Relaxed structures: Hf2V6SiGe3

In Hf2V6SiGe3, every Hf atom was replaced by Ti, Zr or Nb. Each began in the structure of Hf2V6SiGe3, and the atoms and the lattice relaxed within its symmetry.

Hf2V6SiGe3 (C2), relaxed in PBEsol (GPAW):
{"group": "C2", "cell": {"a": 8.559, "b": 8.196, "c": 5.104, "beta": 90.01}, "sites": [["Ge", "2a", 0, 0.3507, 0], ["Ge", "2a", 0, 0.8518, 0], ["Ge", "2b", 0, 0.851, 0.5], ["Hf", "4c", 0.2486, 0.2346, 0.2511], ["Si", "2b", 0, 0.3501, 0.5], ["V", "4c", 0.1056, 0.5939, 0.2533], ["V", "4c", 0.1065, 0.0998, 0.7457], ["V", "4c", 0.2469, 0.4141, 0.7457]]}

Nb2V6SiGe3 (C2), held on the lattice of Hf2V6SiGe3, relaxed in PBEsol (GPAW):
{"group": "C2", "cell": {"a": 8.559, "b": 8.197, "c": 5.104, "beta": 90.01}, "sites": [["Ge", "2a", 0, 0.3456, 0], ["Ge", "2a", 0, 0.8454, 0], ["Ge", "2b", 0, 0.8458, 0.5], ["Nb", "4c", 0.2476, 0.2406, 0.2526], ["Si", "2b", 0, 0.3446, 0.5], ["V", "4c", 0.1047, 0.59, 0.2541], ["V", "4c", 0.1055, 0.0969, 0.7466], ["V", "4c", 0.2467, 0.4262, 0.7467]]}
